Crystal record: CrClBr3 (Pmn21)

CrClBr3 was modelled from VClBr3 (Pmn21) by replacing V by Cr.

How was it computed?
Structure relaxed by r2SCAN+D3(BJ) in our DFT code. Relaxed separately: the hybrid HSE06+D3(BJ) (our DFT code) and rVV10 (our DFT code).

Computing times, on virtual CPUs of a shared AMD EPYC server
Method | k-points | One run
r2SCAN+D3(BJ) (our DFT code) | 4×5×5 | 1.9 min on 2 CPUs
rVV10 (our DFT code) | 4×5×5 | 2 min on 1 CPU
MS-PBEl (VASP) | 4×5×5 | not given
r2SCAN (our DFT code) | 4×5×5 | 93 s on 1 CPU
HSE06+D3(BJ) (our DFT code) | 4×5×5 | 1.8 min on 8 CPUs
One run is the wall time to compute the 10-atom cell from scratch, at fixed geometry with those k-points, plus any analysis of its bands, orbitals and charges, which differs between methods.

The formation energy's elemental references include the Br2 molecule. HSE06+D3(BJ) (our DFT code): In tests on layered crystals, this functional made a layer's own lattice about 1% too small, and put the layers about 3% too close. Bulk CrClBr3 was computed with parallel spins. At its relaxed geometry under rVV10, the lower of two antiparallel starts ends within 15 meV per magnetic atom, so the true order is left open.

Where are the atoms?
The crystal is orthorhombic (Pmn21). Its primitive cell in fractional coordinates:
a, b, c = 7.762, 6.53, 6.364 Å; α, β, γ = 90°, 90°, 90°
Cl 0 0.14 0.1053
Cl 0.5 0.86 0.6053
Cr 0 0.8334 0.0009
Cr 0.5 0.1666 0.5009
Br 0 0.8182 0.6473
Br 0.5 0.1818 0.1473
Br 0.2358 0.6694 0.1199
Br 0.2642 0.3306 0.6199
Br 0.7642 0.6694 0.1199
Br 0.7358 0.3306 0.6199

What does the calculation predict?
Band gap (eV): r2SCAN+D3(BJ) gives 1.22, HSE06+D3(BJ) gives 2.30, rVV10 gives 0.71
Formation energy (eV/atom): r2SCAN+D3(BJ) gives −1.003, HSE06+D3(BJ) gives −0.911, rVV10 gives −0.926
Spin moment per atom (μB): r2SCAN+D3(BJ) gives 0.40, HSE06+D3(BJ) gives 0.40, rVV10 gives 0.40
Volume per atom (Å³): r2SCAN+D3(BJ) gives 32.26, HSE06+D3(BJ) gives 31.30, rVV10 gives 31.14

In r2SCAN+D3(BJ) the valence edge is mainly Br p and Cr d; the conduction edge is mainly Cr d and Br p. PBEsol+DMFT in the program w2dynamics has no result, as its self-consistent loop didn't settle.

What is known of its stability?
At 0 K, r2SCAN+D3(BJ) finds no imaginary vibration at the zone centre.